Computed properties of Cd8SSe3Te4 (C2/m)

Cd8SSe3Te4 was derived from Pb8SSe3Te4 (C2/m; itself made from Pb2SeTe by substitution) by replacing Pb by Cd.

How was it computed?
The geometry is from PBEsol (420 eV cutoff) under symmetry constraints. Values from the machine-learned potential PET-MAD-S 1.6 follow a separate relaxation.

Computing times, on virtual CPUs of a shared Intel Xeon (Granite Rapids) server
Method | k-points | One run
PBEsol | 5×5×5 | 3.1 min on 2 CPUs
PET-MAD-S 1.6 | n/a | under 1 s on 1 CPU
One run is the wall time to compute the 16-atom cell from scratch, at fixed geometry with those k-points, plus any analysis of its bands, orbitals and charges, which differs between methods.

A machine-learned potential finds that this structure, once disturbed, distorts and gains at least 29 meV per atom. The density of states is a broadened average over interpolated bands, and can be 20% or more from the value at the Fermi level itself. The orbitals' densities at the program's own Fermi level add up to more than the PBEsol density of states. Two such values in three are over 10% too low, and some by half. The formation energy's elemental references include the S8 molecule.

Where are the atoms?
The crystal is monoclinic (C2/m). Its primitive cell in extended XYZ format, in Å:
16
Lattice="7.1763 -4.0643 0.053 7.1763 4.0643 0.053 -2.3444 0 6.6406" pbc="T T T"
S -1.172 0 3.32
Se 7.176 -2.043 0.053
Se 7.176 2.043 0.053
Se 6.004 0 3.373
Te 2.416 -2.032 3.347
Te 2.416 2.032 3.347
Te 3.558 0 0.037
Te 8.45 0 6.709
Cd 7.08 -2.084 4.981
Cd 4.928 2.084 1.766
Cd 7.08 2.084 4.981
Cd 4.928 -2.084 1.766
Cd 8.292 0 1.665
Cd 10.97 0 5.068
Cd 1.038 0 1.678
Cd 3.717 0 5.082

What does the calculation predict?
Method | Formation energy (eV/atom) | Volume per atom (Å³) | Bulk modulus (GPa) | Density of states within 0.4 eV of E_F (states/eV per atom)
PBEsol | −0.356 | 24.27 | n/a | 0.26
PET-MAD-S 1.6 | −0.521 | 25.15 | 58 | n/a

It has no band gap in PBEsol, and the states at the Fermi level are mainly Te p.

What is known of its stability?
At 0 K, PET-MAD-S 1.6 finds no imaginary vibration at the zone centre.